Ba2Sn3PbTe6 (Cm)

This crystal was modelled from SrPb2Te3 (P-3m1) by replacing Sr by Ba, then replacing 75% of the Pb by Sn in an ordered pattern.

Method
r2SCAN: meta-GGA DFT (VASP), gave the structure
HSE06: hybrid DFT (VASP), at the r2SCAN geometry
PBEsol: plane-wave DFT (VASP), relaxed for itself

Computing times, on virtual CPUs of a shared Intel Xeon server
Method | k-points | One run
r2SCAN (VASP) | 5×5×5 | not given
r2SCAN (GPAW) | 5×5×5 | 34 min on 8 CPUs
PBEsol (VASP) | 5×5×5 | not given
HSE06 (VASP) | 3×3×3 | not given
One run is the wall time to compute the 12-atom cell from scratch, at fixed geometry with those k-points, plus any analysis of its bands, orbitals and charges, which differs between methods.

Spin-orbit coupling is left out of the properties listed below, though the crystal holds Pb and Te.

Properties
Property | Method and value
Band gap (eV) | r2SCAN gives 1.10, HSE06 gives 1.29, PBEsol gives 0.76
Formation energy (eV/atom) | r2SCAN gives −0.873, PBEsol gives −0.757
Volume per atom (Å³) | r2SCAN gives 36.68, PBEsol gives 35.08
Harmonic-mean electron mass (m_e) | r2SCAN gives 0.206, PBEsol gives 0.169

In r2SCAN the gap is direct in this ordered cell; the valence edge is mainly Te p and Sn s; the conduction edge is mainly Sn p and Te s.

Stability
At 0 K, the machine-learned potential PET-MAD-S 1.6 finds no imaginary vibration in a supercell of 48 atoms.

Structure
The crystal is monoclinic (Cm). Its primitive cell in extended XYZ format, in Å:
12
Lattice="-4.6847 0 0 0 8.1204 0.0007 2.3424 -4.0612 -11.5723" pbc="T T T"
Ba 0 8.103 -0.019
Ba 0 -0.01 -11.535
Te -2.342 4.094 -5.807
Te 0 -0.056 -5.821
Te 0 2.73 -2.134
Te -2.342 6.717 -2.173
Te 0 -2.743 -9.397
Te -2.342 1.37 -9.372
Sn 0 2.755 -7.605
Sn -2.342 -1.352 -7.581
Sn 0 5.443 -4.021
Pb -2.342 1.364 -3.965